Relaxed structures: SrMgOS

In SrMgOS at 4 GPa, every Mg atom was replaced by Mn, Zn or Cd. Each began in the structure of SrMgOS, and the atoms and the lattice relaxed at 4 GPa within its symmetry.

SrMnOS (R3m), at 4 GPa, spin-polarized, relaxed in PBE (VASP):
{"group": "R3m", "cell": {"a": 3.687, "c": 17.625}, "sites": [["Mn", "3a", 0, 0, 0.7459], ["O", "3a", 0, 0, 0.0036], ["S", "3a", 0, 0, 0.4838], ["Sr", "3a", 0, 0, 0.2667]]}

SrZnOS (R3m), at 4 GPa, relaxed in PBE (VASP):
{"group": "R3m", "cell": {"a": 3.72, "c": 17.207}, "sites": [["O", "3a", 0, 0, 0.0012], ["S", "3a", 0, 0, 0.5222], ["Sr", "3a", 0, 0, 0.7292], ["Zn", "3a", 0, 0, 0.2474]]}

SrCdOS (R3m), at 4 GPa, relaxed in PBE (VASP):
{"group": "R3m", "cell": {"a": 3.819, "c": 17.851}, "sites": [["Cd", "3a", 0, 0, 0.2537], ["O", "3a", 0, 0, 0.0026], ["S", "3a", 0, 0, 0.5114], ["Sr", "3a", 0, 0, 0.7323]]}
